Relaxed structures: InAl2P3

Hydrostatic pressure was applied to InAl2P3. The atoms and the lattice relaxed at each pressure.

InAl2P3 (P3m1), relaxed in r2SCAN (VASP):
{"group": "P3m1", "cell": {"a": 3.967, "c": 9.741}, "sites": [["Al", "1b", "1/3", "2/3", 0.6602], ["Al", "1c", "2/3", "1/3", 0.3401], ["In", "1a", 0, 0, 0.9982], ["P", "1a", 0, 0, 0.7361], ["P", "1b", "1/3", "2/3", 0.4166], ["P", "1c", "2/3", "1/3", 0.0988]]}

InAl2P3 (P3m1), relaxed in WC (GPAW):
{"group": "P3m1", "cell": {"a": 3.961, "c": 9.713}, "sites": [["Al", "1b", "1/3", "2/3", 0.6607], ["Al", "1c", "2/3", "1/3", 0.3401], ["In", "1a", 0, 0, 0.9981], ["P", "1a", 0, 0, 0.7367], ["P", "1b", "1/3", "2/3", 0.4165], ["P", "1c", "2/3", "1/3", 0.0979]]}

InAl2P3 (P3m1), at 1 GPa, relaxed in r2SCAN (VASP):
{"group": "P3m1", "cell": {"a": 3.951, "c": 9.704}, "sites": [["Al", "1b", "1/3", "2/3", 0.6602], ["Al", "1c", "2/3", "1/3", 0.3402], ["In", "1a", 0, 0, 0.998], ["P", "1a", 0, 0, 0.736], ["P", "1b", "1/3", "2/3", 0.4166], ["P", "1c", "2/3", "1/3", 0.0989]]}

InAl2P3 (P3m1), at 1 GPa, relaxed in PBEsol (VASP):
{"group": "P3m1", "cell": {"a": 3.946, "c": 9.677}, "sites": [["Al", "1b", "1/3", "2/3", 0.6607], ["Al", "1c", "2/3", "1/3", 0.3403], ["In", "1a", 0, 0, 0.9979], ["P", "1a", 0, 0, 0.7364], ["P", "1b", "1/3", "2/3", 0.4164], ["P", "1c", "2/3", "1/3", 0.0982]]}

InAl2P3 (P3m1), at 1 GPa, relaxed in WC (GPAW):
{"group": "P3m1", "cell": {"a": 3.945, "c": 9.674}, "sites": [["Al", "1b", "1/3", "2/3", 0.6608], ["Al", "1c", "2/3", "1/3", 0.3403], ["In", "1a", 0, 0, 0.9979], ["P", "1a", 0, 0, 0.7365], ["P", "1b", "1/3", "2/3", 0.4164], ["P", "1c", "2/3", "1/3", 0.0981]]}

InAl2P3 (P3m1), at 2 GPa, relaxed in r2SCAN (VASP):
{"group": "P3m1", "cell": {"a": 3.936, "c": 9.668}, "sites": [["Al", "1b", "1/3", "2/3", 0.6603], ["Al", "1c", "2/3", "1/3", 0.3404], ["In", "1a", 0, 0, 0.9978], ["P", "1a", 0, 0, 0.7359], ["P", "1b", "1/3", "2/3", 0.4166], ["P", "1c", "2/3", "1/3", 0.099]]}

InAl2P3 (P3m1), at 2 GPa, relaxed in PBEsol (VASP):
{"group": "P3m1", "cell": {"a": 3.93, "c": 9.64}, "sites": [["Al", "1b", "1/3", "2/3", 0.6607], ["Al", "1c", "2/3", "1/3", 0.3405], ["In", "1a", 0, 0, 0.9977], ["P", "1a", 0, 0, 0.7363], ["P", "1b", "1/3", "2/3", 0.4164], ["P", "1c", "2/3", "1/3", 0.0984]]}

InAl2P3 (P3m1), at 2 GPa, relaxed in WC (GPAW):
{"group": "P3m1", "cell": {"a": 3.93, "c": 9.638}, "sites": [["Al", "1b", "1/3", "2/3", 0.6608], ["Al", "1c", "2/3", "1/3", 0.3404], ["In", "1a", 0, 0, 0.9977], ["P", "1a", 0, 0, 0.7364], ["P", "1b", "1/3", "2/3", 0.4164], ["P", "1c", "2/3", "1/3", 0.0982]]}

InAl2P3 (P3m1), at 3 GPa, relaxed in r2SCAN (VASP):
{"group": "P3m1", "cell": {"a": 3.922, "c": 9.635}, "sites": [["Al", "1b", "1/3", "2/3", 0.6603], ["Al", "1c", "2/3", "1/3", 0.3405], ["In", "1a", 0, 0, 0.9976], ["P", "1a", 0, 0, 0.7359], ["P", "1b", "1/3", "2/3", 0.4166], ["P", "1c", "2/3", "1/3", 0.0991]]}

InAl2P3 (P3m1), at 3 GPa, relaxed in PBEsol (VASP):
{"group": "P3m1", "cell": {"a": 3.916, "c": 9.605}, "sites": [["Al", "1b", "1/3", "2/3", 0.6608], ["Al", "1c", "2/3", "1/3", 0.3406], ["In", "1a", 0, 0, 0.9975], ["P", "1a", 0, 0, 0.7362], ["P", "1b", "1/3", "2/3", 0.4164], ["P", "1c", "2/3", "1/3", 0.0985]]}

InAl2P3 (P3m1), at 3 GPa, relaxed in WC (GPAW):
{"group": "P3m1", "cell": {"a": 3.915, "c": 9.603}, "sites": [["Al", "1b", "1/3", "2/3", 0.6608], ["Al", "1c", "2/3", "1/3", 0.3406], ["In", "1a", 0, 0, 0.9975], ["P", "1a", 0, 0, 0.7363], ["P", "1b", "1/3", "2/3", 0.4164], ["P", "1c", "2/3", "1/3", 0.0983]]}
